Hexagonal FeNi3Si2 from first principles

This crystal was derived from CoNi3Si2 (P-6m2; itself made from Ni2Si by substitution) by replacing Co by V, then replacing V by Fe.

Method
The geometry is from r2SCAN (VASP, 500 eV cutoff) under symmetry constraints. Values from PBEsol (VASP) and the machine-learned potential MACE-MPA-0 follow a separate relaxation.

Computing times, on virtual CPUs of a shared Intel Xeon server
Method | k-points | One run
r2SCAN (VASP) | 10×10×7 | not given
PBEsol (VASP) | 10×10×7 | not given
RPA@PBEsol (VASP) | n/a | not given
MACE-MPA-0 | n/a | under 1 s on 1 CPU
PBEsol+DMFT (w2dynamics) | 18×18×12 | 14 min on 8 CPUs
One run is the wall time to compute the 6-atom cell from scratch, at fixed geometry with those k-points, plus any analysis of its bands, orbitals and charges, which differs between methods. The RPA's time for a cell covers about twenty starts of its program, on the primitive cell and several k-meshes, which count as one run. DMFT's k-points and times are for primitive cells, which can have fewer atoms, and one run covers its bands and all the iterations of its loop.

A machine-learned potential finds that this structure, once disturbed, distorts and gains at least 62 meV per atom. r2SCAN tends to overstate a metal's moments. The density of states is a broadened average over interpolated bands, and can be 20% or more from the value at the Fermi level itself. The spins were started parallel, and another order may lie lower.

Structure
The crystal is hexagonal (P-6m2). Its primitive cell in fractional coordinates:
a, b, c = 3.919, 3.919, 4.892 Å; α, β, γ = 90°, 90°, 120°
Si 0.6667 0.3333 0
Si 0.3333 0.6667 0.5
Fe 0.6667 0.3333 0.5
Ni 0.3333 0.6667 0
Ni 0 0 0.2491
Ni 0 0 0.7509

Properties
Formation energy (eV/atom): r2SCAN gives −0.343, PBEsol gives −0.486, MACE-MPA-0 gives −0.403
Spin moment per atom (μB): r2SCAN gives 0.35, PBEsol gives 0.17
Volume per atom (Å³): r2SCAN gives 10.85, PBEsol gives 10.65, MACE-MPA-0 gives 10.96
Density of states at E_F (states/eV per atom): r2SCAN gives 0.48, PBEsol gives 0.72

It has no band gap in r2SCAN, and the states at the Fermi level are mainly Ni d and Fe d. Dynamical mean-field theory (PBEsol+DMFT in w2dynamics; U = 6.6 eV and J = 0.82 eV on Fe d; U = 8.5 eV and J = 0.93 eV on Ni d) describes the paramagnet at 600 K. Such results depend on U and J. The paramagnet is a Fermi liquid. It has a mass enhancement of 1.8 and unscreened d moments of up to 0.8 μB.

Stability
At 0 K, MACE-MPA-0 finds it unstable against strain. The RPA's numerical error is about 5 meV per atom in a crystal with a clear gap and 15 in one without (40 in a magnetic metal), or at times three times that, so it doesn't resolve smaller differences. Its formation energies count from magnetic elements whose own energies can be 0.1 to 0.2 eV per atom off. In RPA@PBEsol (VASP), at the r2SCAN geometry and so with some strain energy, this crystal's formation energy from the elements is −0.292 eV/atom.